Computed properties of CdGe4S5 (I4/mmm)

CdGe4S5 was modelled from PbSn4S5 (I4/mmm; itself made from PbSn4Te5 by substitution) by replacing Sn by Ge, then replacing Pb by Cd.

We optimised the atoms and lattice with plane-wave PBEsol in VASP, keeping the symmetry. For comparison we relaxed it with the machine-learned potential PET-OMat-S.

Computing times, on virtual CPUs of a shared server
Method | k-points | One run
PBEsol (VASP) | 8×8×8 | 3.8 min on 2 CPUs
PET-OMat-S | n/a | under 1 s on 1 CPU
One run is the wall time to compute the 10-atom cell from scratch, at fixed geometry with those k-points, plus any analysis of its bands, orbitals and charges, which differs between methods.

A machine-learned potential finds that this structure, once disturbed, distorts and gains at least 27 meV per atom. The formation energy's elemental references include the S8 molecule.

Tetragonal, I4/mmm (No. 139), with a = 3.786 Å, c = 26.780 Å
S 4e (0, 0, 0.1013), 2b (0, 0, 1/2), 4e (0, 0, 0.3008)
Ge 4e (0, 0, 0.3993), 4e (0, 0, 0.2003)
Cd 2a (0, 0, 0)

Cd has 6 S at 2.68 to 2.71 Å; Ge has 6 S at 2.64 to 2.70 Å.

At 0 K, PET-OMat-S finds it unstable, with imaginary vibration at the zone centre (down to 122i cm⁻¹).

Method | Formation energy (eV/atom) | Volume per atom (Å³)
PBEsol | −0.322 | 19.19
PET-OMat-S | −0.265 | 20.30

It has no band gap in PBEsol. Local-orbital vdW-DF-C09 in the program SIESTA disagrees on the formation energy, giving −0.597 eV/atom.